Relaxed structures: ScP

Films of ScP were cut with (001) or (110) faces. Each has the bulk's composition, and bare surfaces. The in-plane lattice was held at the bulk's, and all atoms relaxed.

The (110) surface of ScP (Fm-3m), 11.3 Å film, relaxed in PBE (Quantum ESPRESSO):
12
Lattice="3.7543 0 0 0 5.3093 0 0 0 22.3969" pbc="T T F"
P 1.877 0 6.399
Sc 1.877 2.655 6.712
Sc 0 0 8.292
P 0 2.655 8.401
P 1.877 0 10.237
Sc 1.877 2.655 10.334
Sc 0 0 12.063
P 0 2.655 12.16
P 1.877 0 13.996
Sc 1.877 2.655 14.105
Sc 0 0 15.685
P 0 2.655 15.998
